Relaxed structures: Ca3MgO4

In Ca3MgO4, a fraction x of the O atoms was replaced by S. Every composition used one cell of 8 atoms with 4 of these sites, and the atoms and the lattice relaxed.

Ca3MgO4 (Cmmm), relaxed in r2SCAN (VASP):
{"group": "Cmmm", "cell": {"a": 6.617, "b": 9.348, "c": 3.309}, "sites": [["Ca", "2a", 0, 0, 0], ["Ca", "4f", 0.25, 0.25, 0.5], ["Mg", "2b", 0, 0.5, 0], ["O", "4h", 0.2352, 0.5, 0.5], ["O", "4i", 0, 0.2583, 0]]}

Ca3MgO4 (Cmmm), relaxed in PBEsol (VASP):
{"group": "Cmmm", "cell": {"a": 6.581, "b": 9.306, "c": 3.293}, "sites": [["Ca", "2a", 0, 0, 0], ["Ca", "4f", 0.25, 0.25, 0.5], ["Mg", "2b", 0, 0.5, 0], ["O", "4h", 0.2362, 0.5, 0.5], ["O", "4i", 0, 0.2572, 0]]}

Ca3MgO4 (Cmmm), relaxed in LDA (Quantum ESPRESSO):
{"group": "Cmmm", "cell": {"a": 6.495, "b": 9.185, "c": 3.25}, "sites": [["Ca", "2a", 0, 0, 0], ["Ca", "4f", 0.25, 0.25, 0.5], ["Mg", "2b", 0, 0.5, 0], ["O", "4h", 0.2363, 0.5, 0.5], ["O", "4i", 0, 0.257, 0]]}

Ca3MgO4 (Cmmm), relaxed in vdW-DF-cx (SIESTA):
{"group": "Cmmm", "cell": {"a": 6.617, "b": 9.358, "c": 3.309}, "sites": [["Ca", "2a", 0, 0, 0], ["Ca", "4f", 0.25, 0.25, 0.5], ["Mg", "2b", 0, 0.5, 0], ["O", "4h", 0.2373, 0.5, 0.5], ["O", "4i", 0, 0.2564, 0]]}

Ca3MgSO3 (Amm2), unstable to distortion according to a learned potential, relaxed in PBEsol (VASP):
{"group": "Amm2", "cell": {"a": 3.395, "b": 10.106, "c": 6.861}, "sites": [["Ca", "2a", 0, 0, 0.979], ["Ca", "4e", 0.5, 0.2399, 0.7429], ["Mg", "2a", 0, 0, 0.5277], ["O", "2b", 0.5, 0, 0.7327], ["O", "4d", 0, 0.2413, 0.9993], ["S", "2b", 0.5, 0, 0.2762]]}

Ca3MgS2O2 (Cmmm), unstable to distortion according to a learned potential, relaxed in PBEsol (VASP):
{"group": "Cmmm", "cell": {"a": 7.517, "b": 9.972, "c": 3.759}, "sites": [["Ca", "2a", 0, 0, 0], ["Ca", "4f", 0.25, 0.25, 0.5], ["Mg", "2b", 0, 0.5, 0], ["O", "4h", 0.2359, 0, 0.5], ["S", "4i", 0, 0.265, 0]]}

Ca3MgS2O2 (Cmmm), unstable to distortion according to a learned potential, relaxed in LDA (Quantum ESPRESSO):
{"group": "Cmmm", "cell": {"a": 7.415, "b": 9.849, "c": 3.708}, "sites": [["Ca", "2a", 0, 0, 0], ["Ca", "4f", 0.25, 0.25, 0.5], ["Mg", "2b", 0, 0.5, 0], ["O", "4h", 0.2354, 0, 0.5], ["S", "4i", 0, 0.2647, 0]]}

Ca3MgS2O2 (Cmmm), unstable to distortion according to a learned potential, relaxed in vdW-DF-cx (SIESTA):
{"group": "Cmmm", "cell": {"a": 7.521, "b": 10.069, "c": 3.766}, "sites": [["Ca", "2a", 0, 0, 0], ["Ca", "4f", 0.25, 0.25, 0.5], ["Mg", "2b", 0, 0.5, 0], ["O", "4h", 0.2391, 0, 0.5], ["S", "4i", 0, 0.2634, 0]]}

Ca3MgS3O (Amm2), relaxed in PBEsol (VASP):
{"group": "Amm2", "cell": {"a": 3.905, "b": 10.083, "c": 8.297}, "sites": [["Ca", "2a", 0, 0, 0.9844], ["Ca", "4e", 0.5, 0.2134, 0.7565], ["Mg", "2a", 0, 0, 0.4129], ["O", "2b", 0.5, 0, 0.8311], ["S", "2b", 0.5, 0, 0.2371], ["S", "4d", 0, 0.2255, 0.5108]]}

Ca3MgS4 (Cmmm), relaxed in r2SCAN (VASP):
{"group": "Cmmm", "cell": {"a": 7.898, "b": 11.179, "c": 3.95}, "sites": [["Ca", "2a", 0, 0, 0], ["Ca", "4f", 0.25, 0.25, 0.5], ["Mg", "2b", 0, 0.5, 0], ["S", "4h", 0.2359, 0.5, 0.5], ["S", "4i", 0, 0.2566, 0]]}

Ca3MgS4 (Cmmm), relaxed in PBEsol (VASP):
{"group": "Cmmm", "cell": {"a": 7.818, "b": 11.073, "c": 3.913}, "sites": [["Ca", "2a", 0, 0, 0], ["Ca", "4f", 0.25, 0.25, 0.5], ["Mg", "2b", 0, 0.5, 0], ["S", "4h", 0.2364, 0.5, 0.5], ["S", "4i", 0, 0.256, 0]]}

Ca3MgS4 (Cmmm), relaxed in LDA (Quantum ESPRESSO):
{"group": "Cmmm", "cell": {"a": 7.72, "b": 10.937, "c": 3.864}, "sites": [["Ca", "2a", 0, 0, 0], ["Ca", "4f", 0.25, 0.25, 0.5], ["Mg", "2b", 0, 0.5, 0], ["S", "4h", 0.237, 0.5, 0.5], ["S", "4i", 0, 0.2557, 0]]}
